Relaxed structures: SrYIr4

In SrYIr4, one Y atom in 4 was replaced by Sc, Zr or Lu. All runs used one cell of 24 atoms, in which the atoms and the lattice relaxed.

SrYIr4 (F-43m), relaxed in PBEsol+SOC (our DFT code):
{"group": "F-43m", "cell": {"a": 7.565}, "sites": [["Ir", "16e", 0.1248, 0.1248, 0.3752], ["Sr", "4a", 0, 0, 0], ["Y", "4d", 0.25, 0.25, 0.75]]}

SrYIr4 (F-43m), relaxed in r2SCAN+D3(BJ)+SOC (our DFT code):
{"group": "F-43m", "cell": {"a": 7.583}, "sites": [["Ir", "16e", 0.1249, 0.1249, 0.3751], ["Sr", "4a", 0, 0, 0], ["Y", "4d", 0.25, 0.25, 0.75]]}

SrYIr4 (F-43m), relaxed in HSE06 (our DFT code):
{"group": "F-43m", "cell": {"a": 7.587}, "sites": [["Ir", "16e", 0.1249, 0.1249, 0.3751], ["Sr", "4a", 0, 0, 0], ["Y", "4d", 0.25, 0.25, 0.75]]}

Sc substituting for Y in SrYIr4 (F-43m), 1 in 4, relaxed in r2SCAN (our DFT code):
{"group": "P-43m", "cell": {"a": 7.593}, "sites": [["Ir", "4e", 0.1249, 0.1249, 0.1249], ["Ir", "12i", 0.1319, 0.378, 0.378], ["Sc", "1b", 0.5, 0.5, 0.5], ["Sr", "4e", 0.2496, 0.2496, 0.7504], ["Y", "3d", 0, 0, 0.5]]}

Sc substituting for Y in SrYIr4 (F-43m), 1 in 4, relaxed in PBEsol (VASP):
{"group": "P-43m", "cell": {"a": 7.548}, "sites": [["Ir", "4e", 0.1251, 0.1251, 0.1251], ["Ir", "12i", 0.1303, 0.3773, 0.3773], ["Sc", "1b", 0.5, 0.5, 0.5], ["Sr", "4e", 0.25, 0.25, 0.75], ["Y", "3d", 0, 0, 0.5]]}

Sc substituting for Y in SrYIr4 (F-43m), 1 in 4, relaxed in PBEsol+SOC (our DFT code):
{"group": "P-43m", "cell": {"a": 7.546}, "sites": [["Ir", "4e", 0.125, 0.125, 0.125], ["Ir", "12i", 0.1308, 0.3775, 0.3775], ["Sc", "1b", 0.5, 0.5, 0.5], ["Sr", "4e", 0.2499, 0.2499, 0.7501], ["Y", "3d", 0, 0, 0.5]]}

Sc substituting for Y in SrYIr4 (F-43m), 1 in 4, relaxed in HSE06 (our DFT code):
{"group": "P-43m", "cell": {"a": 7.569}, "sites": [["Ir", "4e", 0.1243, 0.1243, 0.1243], ["Ir", "12i", 0.1354, 0.3796, 0.3796], ["Sc", "1b", 0.5, 0.5, 0.5], ["Sr", "4e", 0.2485, 0.2485, 0.7515], ["Y", "3d", 0, 0, 0.5]]}

Zr substituting for Y in SrYIr4 (F-43m), 1 in 4, relaxed in r2SCAN (our DFT code):
{"group": "P-43m", "cell": {"a": 7.595}, "sites": [["Ir", "4e", 0.1253, 0.1253, 0.1253], ["Ir", "12i", 0.1336, 0.3791, 0.3791], ["Sr", "4e", 0.2476, 0.2476, 0.7524], ["Y", "3d", 0, 0, 0.5], ["Zr", "1b", 0.5, 0.5, 0.5]]}

Zr substituting for Y in SrYIr4 (F-43m), 1 in 4, relaxed in PBEsol (VASP):
{"group": "P-43m", "cell": {"a": 7.549}, "sites": [["Ir", "4e", 0.1254, 0.1254, 0.1254], ["Ir", "12i", 0.1323, 0.3785, 0.3785], ["Sr", "4e", 0.248, 0.248, 0.752], ["Y", "3d", 0, 0, 0.5], ["Zr", "1b", 0.5, 0.5, 0.5]]}

Zr substituting for Y in SrYIr4 (F-43m), 1 in 4, relaxed in PBEsol+SOC (our DFT code):
{"group": "P-43m", "cell": {"a": 7.547}, "sites": [["Ir", "4e", 0.1254, 0.1254, 0.1254], ["Ir", "12i", 0.1325, 0.3785, 0.3785], ["Sr", "4e", 0.248, 0.248, 0.752], ["Y", "3d", 0, 0, 0.5], ["Zr", "1b", 0.5, 0.5, 0.5]]}

Zr substituting for Y in SrYIr4 (F-43m), 1 in 4, relaxed in HSE06 (our DFT code):
{"group": "P-43m", "cell": {"a": 7.57}, "sites": [["Ir", "4e", 0.1251, 0.1251, 0.1251], ["Ir", "12i", 0.1354, 0.3799, 0.3799], ["Sr", "4e", 0.2471, 0.2471, 0.7529], ["Y", "3d", 0, 0, 0.5], ["Zr", "1b", 0.5, 0.5, 0.5]]}

Lu substituting for Y in SrYIr4 (F-43m), 1 in 4, relaxed in r2SCAN (our DFT code):
{"group": "P-43m", "cell": {"a": 7.604}, "sites": [["Ir", "4e", 0.1251, 0.1251, 0.1251], ["Ir", "12i", 0.1279, 0.3762, 0.3762], ["Lu", "1b", 0.5, 0.5, 0.5], ["Sr", "4e", 0.2495, 0.2495, 0.7505], ["Y", "3d", 0, 0, 0.5]]}

Lu substituting for Y in SrYIr4 (F-43m), 1 in 4, relaxed in PBEsol (VASP):
{"group": "P-43m", "cell": {"a": 7.56}, "sites": [["Ir", "4e", 0.1252, 0.1252, 0.1252], ["Ir", "12i", 0.1273, 0.3759, 0.3759], ["Lu", "1b", 0.5, 0.5, 0.5], ["Sr", "4e", 0.2496, 0.2496, 0.7504], ["Y", "3d", 0, 0, 0.5]]}

Lu substituting for Y in SrYIr4 (F-43m), 1 in 4, relaxed in PBEsol+SOC (our DFT code):
{"group": "P-43m", "cell": {"a": 7.557}, "sites": [["Ir", "4e", 0.1252, 0.1252, 0.1252], ["Ir", "12i", 0.128, 0.3762, 0.3762], ["Lu", "1b", 0.5, 0.5, 0.5], ["Sr", "4e", 0.2495, 0.2495, 0.7505], ["Y", "3d", 0, 0, 0.5]]}

Lu substituting for Y in SrYIr4 (F-43m), 1 in 4, relaxed in r2SCAN+D3(BJ)+SOC (our DFT code):
{"group": "P-43m", "cell": {"a": 7.574}, "sites": [["Ir", "4e", 0.1251, 0.1251, 0.1251], ["Ir", "12i", 0.1286, 0.3765, 0.3765], ["Lu", "1b", 0.5, 0.5, 0.5], ["Sr", "4e", 0.2493, 0.2493, 0.7507], ["Y", "3d", 0, 0, 0.5]]}

Lu substituting for Y in SrYIr4 (F-43m), 1 in 4, relaxed in HSE06 (our DFT code):
{"group": "P-43m", "cell": {"a": 7.581}, "sites": [["Ir", "4e", 0.1252, 0.1252, 0.1252], ["Ir", "12i", 0.1268, 0.3757, 0.3757], ["Lu", "1b", 0.5, 0.5, 0.5], ["Sr", "4e", 0.2497, 0.2497, 0.7503], ["Y", "3d", 0, 0, 0.5]]}
